Relaxed structures: TiVC

In TiVC, every Ti atom was replaced by Zr, Nb or Mo. Each began in the structure of TiVC, and the atoms and the lattice relaxed within its symmetry.

TiVC (Cmmm), relaxed in PBEsol:
{"group": "Cmmm", "cell": {"a": 6.63, "b": 7.083, "c": 3.01}, "sites": [["C", "2a", 0, 0, 0], ["C", "2c", 0, 0.5, 0.5], ["Ti", "4j", 0, 0.2045, 0.5], ["V", "4g", 0.2007, 0.5, 0]]}

ZrVC (Cmmm), relaxed in PBEsol:
{"group": "Cmmm", "cell": {"a": 6.634, "b": 7.81, "c": 3.148}, "sites": [["C", "2a", 0, 0, 0], ["C", "2c", 0, 0.5, 0.5], ["V", "4g", 0.1962, 0.5, 0], ["Zr", "4j", 0, 0.2079, 0.5]]}

NbVC (Cmmm), unstable to distortion according to a learned potential, relaxed in PBEsol:
{"group": "Cmmm", "cell": {"a": 6.639, "b": 7.347, "c": 3.048}, "sites": [["C", "2a", 0, 0, 0], ["C", "2c", 0, 0.5, 0.5], ["Nb", "4j", 0, 0.2078, 0.5], ["V", "4g", 0.198, 0.5, 0]]}

MoVC (Cmmm), unstable to distortion according to a learned potential, relaxed in PBEsol:
{"group": "Cmmm", "cell": {"a": 6.655, "b": 7.075, "c": 2.965}, "sites": [["C", "2a", 0, 0, 0], ["C", "2c", 0, 0.5, 0.5], ["Mo", "4j", 0, 0.2077, 0.5], ["V", "4g", 0.2012, 0.5, 0]]}

ZrVC (Cmmm), held on the lattice of TiVC, relaxed in r2SCAN:
{"group": "Cmmm", "cell": {"a": 6.662, "b": 7.132, "c": 3.032}, "sites": [["C", "2a", 0, 0, 0], ["C", "2c", 0, 0.5, 0.5], ["V", "4g", 0.1997, 0.5, 0], ["Zr", "4j", 0, 0.208, 0.5]]}

ZrVC (Cmmm), held on the lattice of TiVC, relaxed in PBEsol:
{"group": "Cmmm", "cell": {"a": 6.63, "b": 7.083, "c": 3.01}, "sites": [["C", "2a", 0, 0, 0], ["C", "2c", 0, 0.5, 0.5], ["V", "4g", 0.2002, 0.5, 0], ["Zr", "4j", 0, 0.2082, 0.5]]}
